Orthorhombic InGa2SbAs4 from first principles

InGa2SbAs4 was derived from InGa2AlAs4 (Pmm2; itself made from GaAs by substitution) by replacing Al by Sb.

We optimised the atoms and lattice with plane-wave r2SCAN in our DFT code, keeping the symmetry. We then ran AM05 (VASP) on the result. For comparison we relaxed it with PBEsol (our DFT code) and the machine-learned potential MACE-MPA-0.

Computing times, on virtual CPUs of a shared AMD EPYC server
Method | k-points | One run
r2SCAN (our DFT code) | 10×10×4 | 4.5 min on 1 CPU
PBEsol (our DFT code) | 10×10×4 | 2.7 min on 1 CPU
AM05 (VASP) | 10×10×4 | not given
r2SCAN+SOC (our DFT code) | 10×10×4 | 4.5 min on 6 CPUs
HSE06 (VASP) | 6×6×2 | not given
MACE-MPA-0 | n/a | under 1 s on 1 CPU
One run is the wall time to compute the 8-atom cell from scratch, at fixed geometry with those k-points, plus any analysis of its bands, orbitals and charges, which differs between methods.

A machine-learned potential finds that this structure, once disturbed, distorts and gains at least 62 meV per atom. The density of states is a broadened average over interpolated bands, and can be 20% or more from the value at the Fermi level itself.

data_InGa2SbAs4
_symmetry_space_group_name_H-M 'Pmm2'
_symmetry_Int_Tables_number 25
_cell_length_a 4.148
_cell_length_b 4.169
_cell_length_c 12.467
_cell_angle_alpha 90
_cell_angle_beta 90
_cell_angle_gamma 90
loop_
_atom_site_label
_atom_site_fract_x
_atom_site_fract_y
_atom_site_fract_z
Sb1 0 0 0.4915
Ga1 0 0 0.0092
Ga2 0.5 0.5 0.2295
As1 0.5 0 0.3383
As2 0 0.5 0.6414
As3 0.5 0 0.8998
As4 0 0.5 0.1194
In1 0.5 0.5 0.771

Method | Formation energy (eV/atom) | Volume per atom (Å³) | Density of states at E_F (states/eV per atom) | Highest phonon at Γ (cm⁻¹)
r2SCAN | −0.137 | 26.95 | 0.22 | 245
PBEsol | −0.024 | 26.64 | 0.33 | 241
MACE-MPA-0 | −0.131 | 27.74 | n/a | 232
AM05 | n/a | n/a | 0.29 | n/a

It has no band gap in r2SCAN. The tight-binding model GFN1-xTB has no result, as it failed a test of convergence.

At 0 K, r2SCAN finds it unstable, with imaginary vibration at the zone centre (down to 35i cm⁻¹).